Crystal record: CdZnAl4O8 (F-43m)

This crystal was derived from CdZnIn4O8 (F-43m; itself made from CdIn2O4 by substitution) by replacing In by Al.

How was it computed?
Structure relaxed by PBEsol in the program VASP. Relaxed separately: the machine-learned potential MACE-MPA-0.

Computing times, on virtual CPUs of a shared server
Method | k-points | One run
PBEsol (VASP) | 5×5×5 | 83 s on 1 CPU
MACE-MPA-0 | n/a | under 1 s on 1 CPU
One run is the wall time to compute the 14-atom cell from scratch, at fixed geometry with those k-points, plus any analysis of its bands, orbitals and charges, which differs between methods.

What does the calculation predict?
Property | PBEsol | MACE-MPA-0
Band gap (eV) | 3.20 | n/a
Formation energy (eV/atom) | −2.622 | −2.665
Volume per atom (Å³) | 10.05 | 10.27
Bulk modulus (GPa) | n/a | 175
Harmonic-mean electron mass (m_e) | 0.323 | n/a

In PBEsol the gap is direct; the valence edge is mainly O p.

What is known of its stability?
At 0 K, MACE-MPA-0 finds no imaginary vibration at the zone centre.

Where are the atoms?
The crystal is cubic (F-43m). Its primitive cell in POSCAR format:
CdZnAl4O8
1.0
-4.1279 -2.9189 2.9189
-4.1279 -2.9189 -2.9189
0 -5.8378 0
O Zn Cd Al
8 1 1 4
Direct
0.3605 0.3605 0.3605
0.895 0.3151 0.895
0.3151 0.895 0.895
0.895 0.895 0.3151
0.9186 0.3605 0.3605
0.3605 0.3605 0.9186
0.895 0.895 0.895
0.3605 0.9186 0.3605
0.5 0.5 0.5
0.75 0.75 0.75
0.1245 0.6266 0.1245
0.1245 0.1245 0.1245
0.1245 0.1245 0.6266
0.6266 0.1245 0.1245

Al has 6 O at 1.91 to 1.96 Å; Zn has 4 O at 2.00 Å; Cd has 4 O at 2.07 Å.